Relaxed structures: CoCu3

In CoCu3, every Co atom was replaced by Ni or Ir. Each began in the structure of CoCu3, and the atoms and the lattice relaxed within its symmetry.

NiCu3 (Cmmm), relaxed in PBEsol (GPAW):
{"group": "Cmmm", "cell": {"a": 5.028, "b": 7.017, "c": 2.515}, "sites": [["Cu", "2a", 0, 0, 0], ["Cu", "4f", 0.25, 0.25, 0.5], ["Ni", "2b", 0, 0.5, 0]]}

IrCu3 (Cmmm), held on the lattice of CoCu3, relaxed in PBEsol (GPAW):
{"group": "Cmmm", "cell": {"a": 5.053, "b": 7.193, "c": 2.452}, "sites": [["Cu", "2a", 0, 0, 0], ["Cu", "4f", 0.25, 0.25, 0.5], ["Ir", "2b", 0, 0.5, 0]]}
